Computed properties of TaCo5Zn4 (P4/mmm)

This crystal was derived from TaPd5Zn4 (P4/mmm) by replacing Pd by Co.

How was it computed?
Our DFT code relaxed the cell in r2SCAN, with our DFT code's soft PAW datasets, plane waves to 500 eV, Gaussian smearing of 0.1 eV. That geometry also served for PBEsol+SOC (VASP). A copy was also relaxed with PBEsol (our DFT code).

Computing times, on virtual CPUs of a shared AMD EPYC server
Method | k-points | One run
r2SCAN (our DFT code) | 11×11×2 | 2 min on 1 CPU
PBEsol (our DFT code) | 11×11×2 | 86 s on 1 CPU
PBEsol+SOC (VASP) | 11×11×2 | not given
r2SCAN+rVV10 (our DFT code) | 11×11×2 | 92 s on 1 CPU
HSE06 (our DFT code) | 10×10×2 | 6.4 min on 8 CPUs
PBEsol+DMFT (w2dynamics) | 12×12×4 | not given
One run is the wall time to compute the 10-atom cell from scratch, at fixed geometry with those k-points, plus any analysis of its bands, orbitals and charges, which differs between methods. DMFT's k-points and times are for primitive cells, which can have fewer atoms, and one run covers its bands and all the iterations of its loop.

The cell's proportions changed by 32% as it relaxed. r2SCAN tends to overstate a metal's moments. The density of states is a broadened average over interpolated bands, and can be 20% or more from the value at the Fermi level itself. Bulk TaCo5Zn4 was computed with parallel spins. At its relaxed geometry under PBEsol, the lower of two antiparallel starts ends within 15 meV per magnetic atom, so the true order is left open. That test may not hold for r2SCAN, which finds much larger moments.

Where are the atoms?
The crystal is tetragonal (P4/mmm). Its primitive cell in extended XYZ format, in Å:
10
Lattice="3.0268 0 0 0 3.0268 0 0 0 13.576" pbc="T T T"
Zn 0 0 2.845
Zn 0 0 10.731
Zn 0 0 5.477
Zn 0 0 8.099
Co 1.513 1.513 6.788
Co 1.513 1.513 1.456
Co 1.513 1.513 12.12
Co 1.513 1.513 4.223
Co 1.513 1.513 9.353
Ta 0 0 0

What does the calculation predict?
Formation energy (eV/atom): r2SCAN gives 0.022, PBEsol gives −0.062
Spin moment per atom (μB): r2SCAN gives 0.64, PBEsol gives 0.10, PBEsol+SOC gives 0.26
Volume per atom (Å³): r2SCAN gives 12.44, PBEsol gives 11.89
Density of states at E_F (states/eV per atom): r2SCAN gives 0.79, PBEsol gives 0.97, PBEsol+SOC gives 1.05

It has no band gap in r2SCAN, and the states at the Fermi level are mainly Co d. Dynamical mean-field theory (PBEsol+DMFT in w2dynamics; U = 7.3 eV and J = 0.88 eV on Co d) describes the paramagnet at 600 K. Such results depend on U and J. The paramagnet is a Fermi liquid. It has a mass enhancement of 1.9 and no large unscreened d moment.

What is known of its stability?
At 0 K, r2SCAN finds it unstable against strain, though PBEsol finds no imaginary vibration at the zone centre. In r2SCAN it is unstable against its elements.